Monoclinic Fe2Rh4Pt3 from first principles

This crystal was modelled from Fe2Ir4Ni3 (C2/m) by replacing Ni by Pt, then replacing Ir by Rh.

Method
Our DFT code relaxed the cell in PBEsol, with our DFT code's soft PAW datasets, plane waves to 420 eV, Gaussian smearing of 0.1 eV. That geometry also served for r2SCAN (Quantum ESPRESSO). A copy was also relaxed with the hybrid HSE06 (our DFT code) and the machine-learned potential MACE-MPA-0.

Computing times, on virtual CPUs of a shared AMD EPYC server
Method | k-points | One run
PBEsol (our DFT code) | 9×9×4 | 65 s on 2 CPUs
r2SCAN (Quantum ESPRESSO) | 9×9×4 | not given
TM (VASP) | 9×9×4 | not given
HSE06 (our DFT code) | 9×9×4 | 96 s on 16 CPUs
MACE-MPA-0 | n/a | under 1 s on 1 CPU
PBEsol+DMFT (w2dynamics) | 10×10×4 | not given
One run is the wall time to compute the 9-atom cell from scratch, at fixed geometry with those k-points, plus any analysis of its bands, orbitals and charges, which differs between methods. DMFT's k-points and times are for primitive cells, which can have fewer atoms, and one run covers its bands and all the iterations of its loop.

HSE06 tends to make a metal's bands too wide and its moments too large, so a GGA is often nearer to measurement. The density of states is a broadened average over interpolated bands, and can be 20% or more from the value at the Fermi level itself. Bulk Fe2Rh4Pt3 was computed with parallel spins. At its relaxed geometry under PBEsol, the lower of two antiparallel starts ends about 45 meV per magnetic atom lower, so the moment, gap and stability given are not the ground state's.

Structure
The crystal is monoclinic, C2/m (No. 12), with a = 8.440 Å, b = 3.818 Å, c = 8.034 Å, β = 108.2°. Its sites are Fe 4i (0.668, 0, 0.220); Pt 2a (0, 0, 0), 4i (0.330, 0, 0.443); Rh 4i (0.005, 0, 0.671), 4i (0.335, 0, 0.108).

Properties
Property | Method and value
Formation energy (eV/atom) | PBEsol gives −0.073, MACE-MPA-0 gives −0.092
Spin moment per atom (μB) | PBEsol gives 0.76, HSE06 gives 1.36, r2SCAN gives 1.11
Volume per atom (Å³) | PBEsol gives 13.67, MACE-MPA-0 gives 14.31
Bulk modulus (GPa) | MACE-MPA-0 gives 240
Density of states within 0.4 eV of E_F (states/eV per atom) | PBEsol gives 1.24, HSE06 gives 0.57, r2SCAN gives 0.93

It has no band gap in PBEsol, and the states at the Fermi level are mainly Rh d and Pt d. It has none in HSE06 either. Dynamical mean-field theory (PBEsol+DMFT in w2dynamics; U = 6.6 eV and J = 0.82 eV on Fe d; U = 4.5 eV and J = 0.67 eV on Rh d) describes the paramagnet at 600 K. Such results depend on U and J. The paramagnet is a bad metal, in which d electrons of Fe scatter too strongly to form quasiparticles, so it has no mass enhancement. It has unscreened d moments of up to 2.6 μB.

Stability
At 0 K, MACE-MPA-0 finds no imaginary vibration in a supercell of 72 atoms.